Relaxed structures: TaVGa2

Biaxial strain was applied to TaVGa2 in the (001) plane. Positive strain is tensile. Indices refer to the conventional cell of the ordered crystal (Amm2). The atoms and the rest of the lattice relaxed, so that the only stress is the imposed one.

TaVGa2 (Amm2), relaxed in PBEsol (our DFT code):
{"group": "Amm2", "cell": {"a": 3.733, "b": 3.276, "c": 9.873}, "sites": [["Ga", "2a", 0, 0, 0.422], ["Ga", "2b", 0.5, 0, 0.5766], ["Ta", "2a", 0, 0, 0.1648], ["V", "2b", 0.5, 0, 0.8365]]}

TaVGa2 (Amm2), relaxed in rev-vdW-DF2 (VASP):
{"group": "Amm2", "cell": {"a": 3.74, "b": 3.31, "c": 9.944}, "sites": [["Ga", "2a", 0, 0, 0.5771], ["Ga", "2b", 0.5, 0, 0.4216], ["Ta", "2b", 0.5, 0, 0.1651], ["V", "2a", 0, 0, 0.8362]]}

TaVGa2 (Amm2), relaxed in r2SCAN+SOC (our DFT code):
{"group": "Amm2", "cell": {"a": 3.728, "b": 3.318, "c": 9.902}, "sites": [["Ga", "2a", 0, 0, 0.4218], ["Ga", "2b", 0.5, 0, 0.5767], ["Ta", "2a", 0, 0, 0.1646], ["V", "2b", 0.5, 0, 0.8369]]}

TaVGa2 (Amm2), relaxed in MS-PBEl (VASP):
{"group": "Amm2", "cell": {"a": 3.742, "b": 3.294, "c": 9.942}, "sites": [["Ga", "2a", 0, 0, 0.4215], ["Ga", "2b", 0.5, 0, 0.5765], ["Ta", "2a", 0, 0, 0.1659], ["V", "2b", 0.5, 0, 0.8361]]}

TaVGa2 (Amm2), relaxed in HSE06 (our DFT code):
{"group": "Amm2", "cell": {"a": 3.713, "b": 3.297, "c": 10.03}, "sites": [["Ga", "2a", 0, 0, 0.422], ["Ga", "2b", 0.5, 0, 0.5758], ["Ta", "2a", 0, 0, 0.1687], ["V", "2b", 0.5, 0, 0.8335]]}

TaVGa2 (Amm2), -0.8% biaxial strain in the (001) plane, relaxed in r2SCAN (our DFT code):
{"group": "Amm2", "cell": {"a": 3.695, "b": 3.293, "c": 9.991}, "sites": [["Ga", "2a", 0, 0, 0.4222], ["Ga", "2b", 0.5, 0, 0.5761], ["Ta", "2a", 0, 0, 0.1669], ["V", "2b", 0.5, 0, 0.8348]]}

TaVGa2 (Amm2), -0.8% biaxial strain in the (001) plane, relaxed in PBEsol (our DFT code):
{"group": "Amm2", "cell": {"a": 3.703, "b": 3.25, "c": 9.954}, "sites": [["Ga", "2a", 0, 0, 0.576], ["Ga", "2b", 0.5, 0, 0.4224], ["Ta", "2b", 0.5, 0, 0.1671], ["V", "2a", 0, 0, 0.8345]]}

TaVGa2 (Amm2), -0.8% biaxial strain in the (001) plane, relaxed in r2SCAN+SOC (our DFT code):
{"group": "Amm2", "cell": {"a": 3.699, "b": 3.29, "c": 9.986}, "sites": [["Ga", "2a", 0, 0, 0.4222], ["Ga", "2b", 0.5, 0, 0.5761], ["Ta", "2a", 0, 0, 0.1668], ["V", "2b", 0.5, 0, 0.8349]]}

TaVGa2 (Amm2), -0.8% biaxial strain in the (001) plane, relaxed in MS-PBEl (VASP):
{"group": "Amm2", "cell": {"a": 3.712, "b": 3.268, "c": 10.006}, "sites": [["Ga", "2a", 0, 0, 0.5761], ["Ga", "2b", 0.5, 0, 0.4215], ["Ta", "2b", 0.5, 0, 0.1674], ["V", "2a", 0, 0, 0.835]]}

TaVGa2 (Amm2), -0.8% biaxial strain in the (001) plane, relaxed in HSE06 (our DFT code):
{"group": "Amm2", "cell": {"a": 3.683, "b": 3.271, "c": 10.118}, "sites": [["Ga", "2a", 0, 0, 0.5754], ["Ga", "2b", 0.5, 0, 0.4222], ["Ta", "2b", 0.5, 0, 0.1707], ["V", "2a", 0, 0, 0.8318]]}

TaVGa2 (Amm2), -0.8% biaxial strain in the (001) plane, relaxed in rev-vdW-DF2 (CP2K):
{"group": "Amm2", "cell": {"a": 3.715, "b": 3.295, "c": 10.079}, "sites": [["Ga", "2a", 0, 0, 0.4219], ["Ga", "2b", 0.5, 0, 0.5766], ["Ta", "2a", 0, 0, 0.1682], ["V", "2b", 0.5, 0, 0.8334]]}

TaVGa2 (Amm2), +0.8% biaxial strain in the (001) plane, relaxed in r2SCAN (our DFT code):
{"group": "Amm2", "cell": {"a": 3.755, "b": 3.346, "c": 9.835}, "sites": [["Ga", "2a", 0, 0, 0.4214], ["Ga", "2b", 0.5, 0, 0.5773], ["Ta", "2a", 0, 0, 0.1626], ["V", "2b", 0.5, 0, 0.8387]]}

TaVGa2 (Amm2), +0.8% biaxial strain in the (001) plane, relaxed in PBEsol (our DFT code):
{"group": "Amm2", "cell": {"a": 3.763, "b": 3.302, "c": 9.8}, "sites": [["Ga", "2a", 0, 0, 0.5773], ["Ga", "2b", 0.5, 0, 0.4216], ["Ta", "2b", 0.5, 0, 0.1627], ["V", "2a", 0, 0, 0.8384]]}

TaVGa2 (Amm2), +0.8% biaxial strain in the (001) plane, relaxed in r2SCAN+SOC (our DFT code):
{"group": "Amm2", "cell": {"a": 3.759, "b": 3.343, "c": 9.83}, "sites": [["Ga", "2a", 0, 0, 0.4214], ["Ga", "2b", 0.5, 0, 0.5773], ["Ta", "2a", 0, 0, 0.1624], ["V", "2b", 0.5, 0, 0.8388]]}

TaVGa2 (Amm2), +0.8% biaxial strain in the (001) plane, relaxed in MS-PBEl (VASP):
{"group": "Amm2", "cell": {"a": 3.772, "b": 3.321, "c": 9.866}, "sites": [["Ga", "2a", 0, 0, 0.421], ["Ga", "2b", 0.5, 0, 0.5775], ["Ta", "2a", 0, 0, 0.1637], ["V", "2b", 0.5, 0, 0.8378]]}

TaVGa2 (Amm2), +0.8% biaxial strain in the (001) plane, relaxed in HSE06 (our DFT code):
{"group": "Amm2", "cell": {"a": 3.742, "b": 3.324, "c": 9.949}, "sites": [["Ga", "2a", 0, 0, 0.5762], ["Ga", "2b", 0.5, 0, 0.4218], ["Ta", "2b", 0.5, 0, 0.1667], ["V", "2a", 0, 0, 0.8353]]}

TaVGa2 (Amm2), +0.8% biaxial strain in the (001) plane, relaxed in rev-vdW-DF2 (CP2K):
{"group": "Amm2", "cell": {"a": 3.775, "b": 3.348, "c": 9.907}, "sites": [["Ga", "2a", 0, 0, 0.4209], ["Ga", "2b", 0.5, 0, 0.5781], ["Ta", "2a", 0, 0, 0.1633], ["V", "2b", 0.5, 0, 0.8376]]}

TaVGa2 (Amm2), +1.6% biaxial strain in the (001) plane, relaxed in r2SCAN (our DFT code):
{"group": "Amm2", "cell": {"a": 3.785, "b": 3.372, "c": 9.768}, "sites": [["Ga", "2a", 0, 0, 0.578], ["Ga", "2b", 0.5, 0, 0.421], ["Ta", "2b", 0.5, 0, 0.1604], ["V", "2a", 0, 0, 0.8406]]}

TaVGa2 (Amm2), +1.6% biaxial strain in the (001) plane, relaxed in PBEsol (our DFT code):
{"group": "Amm2", "cell": {"a": 3.793, "b": 3.328, "c": 9.735}, "sites": [["Ga", "2a", 0, 0, 0.4211], ["Ga", "2b", 0.5, 0, 0.578], ["Ta", "2a", 0, 0, 0.1605], ["V", "2b", 0.5, 0, 0.8403]]}

TaVGa2 (Amm2), +1.6% biaxial strain in the (001) plane, relaxed in rev-vdW-DF2 (VASP):
{"group": "Amm2", "cell": {"a": 3.8, "b": 3.367, "c": 9.793}, "sites": [["Ga", "2a", 0, 0, 0.4206], ["Ga", "2b", 0.5, 0, 0.5786], ["Ta", "2a", 0, 0, 0.1604], ["V", "2b", 0.5, 0, 0.8404]]}

TaVGa2 (Amm2), +1.6% biaxial strain in the (001) plane, relaxed in r2SCAN+SOC (our DFT code):
{"group": "Amm2", "cell": {"a": 3.788, "b": 3.37, "c": 9.763}, "sites": [["Ga", "2a", 0, 0, 0.578], ["Ga", "2b", 0.5, 0, 0.421], ["Ta", "2b", 0.5, 0, 0.1603], ["V", "2a", 0, 0, 0.8407]]}

TaVGa2 (Amm2), +1.6% biaxial strain in the (001) plane, relaxed in MS-PBEl (VASP):
{"group": "Amm2", "cell": {"a": 3.802, "b": 3.347, "c": 9.813}, "sites": [["Ga", "2a", 0, 0, 0.5778], ["Ga", "2b", 0.5, 0, 0.4209], ["Ta", "2b", 0.5, 0, 0.1622], ["V", "2a", 0, 0, 0.8391]]}

TaVGa2 (Amm2), +1.6% biaxial strain in the (001) plane, relaxed in HSE06 (our DFT code):
{"group": "Amm2", "cell": {"a": 3.772, "b": 3.35, "c": 9.877}, "sites": [["Ga", "2a", 0, 0, 0.5767], ["Ga", "2b", 0.5, 0, 0.4215], ["Ta", "2b", 0.5, 0, 0.1647], ["V", "2a", 0, 0, 0.837]]}

TaVGa2 (Amm2), +1.6% biaxial strain in the (001) plane, other dimensions held, relaxed in r2SCAN (our DFT code):
{"group": "Amm2", "cell": {"a": 3.785, "b": 3.372, "c": 9.911}, "sites": [["Ga", "2a", 0, 0, 0.5776], ["Ga", "2b", 0.5, 0, 0.4214], ["Ta", "2b", 0.5, 0, 0.1628], ["V", "2a", 0, 0, 0.8382]]}

TaVGa2 (Amm2), +1.6% biaxial strain in the (001) plane, other dimensions held, relaxed in PBEsol (our DFT code):
{"group": "Amm2", "cell": {"a": 3.793, "b": 3.328, "c": 9.875}, "sites": [["Ga", "2a", 0, 0, 0.4215], ["Ga", "2b", 0.5, 0, 0.5777], ["Ta", "2a", 0, 0, 0.1628], ["V", "2b", 0.5, 0, 0.8381]]}

TaVGa2 (Amm2), +1.6% biaxial strain in the (001) plane, other dimensions held, relaxed in r2SCAN+SOC (our DFT code):
{"group": "Amm2", "cell": {"a": 3.788, "b": 3.37, "c": 9.905}, "sites": [["Ga", "2a", 0, 0, 0.5776], ["Ga", "2b", 0.5, 0, 0.4214], ["Ta", "2b", 0.5, 0, 0.1626], ["V", "2a", 0, 0, 0.8384]]}

TaVGa2 (Amm2), +1.6% biaxial strain in the (001) plane, other dimensions held, relaxed in MS-PBEl (VASP):
{"group": "Amm2", "cell": {"a": 3.802, "b": 3.347, "c": 9.941}, "sites": [["Ga", "2a", 0, 0, 0.5773], ["Ga", "2b", 0.5, 0, 0.4215], ["Ta", "2b", 0.5, 0, 0.1643], ["V", "2a", 0, 0, 0.837]]}

TaVGa2 (Amm2), +1.6% biaxial strain in the (001) plane, other dimensions held, relaxed in HSE06 (our DFT code):
{"group": "Amm2", "cell": {"a": 3.772, "b": 3.35, "c": 10.03}, "sites": [["Ga", "2a", 0, 0, 0.5765], ["Ga", "2b", 0.5, 0, 0.4217], ["Ta", "2b", 0.5, 0, 0.1671], ["V", "2a", 0, 0, 0.8347]]}

TaVGa2 (Amm2), +1.6% biaxial strain in the (001) plane, other dimensions held, relaxed in rev-vdW-DF2 (CP2K):
{"group": "Amm2", "cell": {"a": 3.805, "b": 3.374, "c": 9.978}, "sites": [["Ga", "2a", 0, 0, 0.4208], ["Ga", "2b", 0.5, 0, 0.5785], ["Ta", "2a", 0, 0, 0.1634], ["V", "2b", 0.5, 0, 0.8373]]}
